Relaxed structures: Co3Au3Sn2

A uniaxial stress strained Co3Au3Sn2 along [100]. Positive strain is tensile. Indices refer to the conventional cell of the ordered crystal (Amm2). The atoms and the rest of the lattice relaxed, so that the only stress is the imposed one.

Co3Au3Sn2 (Amm2), -1% uniaxial strain along [100], spin-polarized, relaxed in PBEsol (VASP):
{"group": "Amm2", "cell": {"a": 4.038, "b": 5.652, "c": 11.352}, "sites": [["Au", "2a", 0, 0, 0.8218], ["Au", "4e", 0.5, 0.2491, 0.4401], ["Co", "2b", 0.5, 0, 0.14], ["Co", "4d", 0, 0.2233, 0.0993], ["Sn", "2a", 0, 0, 0.3043], ["Sn", "2b", 0.5, 0, 0.655]]}

Co3Au3Sn2 (Amm2), -2% uniaxial strain along [100], spin-polarized, relaxed in PBEsol (VASP):
{"group": "Amm2", "cell": {"a": 3.997, "b": 5.659, "c": 11.482}, "sites": [["Au", "2a", 0, 0, 0.8215], ["Au", "4e", 0.5, 0.2489, 0.4411], ["Co", "2b", 0.5, 0, 0.138], ["Co", "4d", 0, 0.2238, 0.1002], ["Sn", "2a", 0, 0, 0.3031], ["Sn", "2b", 0.5, 0, 0.6547]]}

Co3Au3Sn2 (Amm2), -3% uniaxial strain along [100], spin-polarized, relaxed in PBEsol (VASP) (doubtful):
{"group": "Amm2", "cell": {"a": 3.956, "b": 5.672, "c": 11.6}, "sites": [["Au", "2a", 0, 0, 0.8212], ["Au", "4e", 0.5, 0.2487, 0.4418], ["Co", "2b", 0.5, 0, 0.1364], ["Co", "4d", 0, 0.2239, 0.1011], ["Sn", "2a", 0, 0, 0.3022], ["Sn", "2b", 0.5, 0, 0.6544]]}

Co3Au3Sn2 (Amm2), -3% uniaxial strain along [100], other dimensions held, spin-polarized, relaxed in PBEsol (VASP):
{"group": "Amm2", "cell": {"a": 3.956, "b": 5.649, "c": 11.206}, "sites": [["Au", "2a", 0, 0, 0.823], ["Au", "4e", 0.5, 0.2481, 0.4399], ["Co", "2b", 0.5, 0, 0.1404], ["Co", "4d", 0, 0.2259, 0.0987], ["Sn", "2a", 0, 0, 0.3037], ["Sn", "2b", 0.5, 0, 0.6558]]}
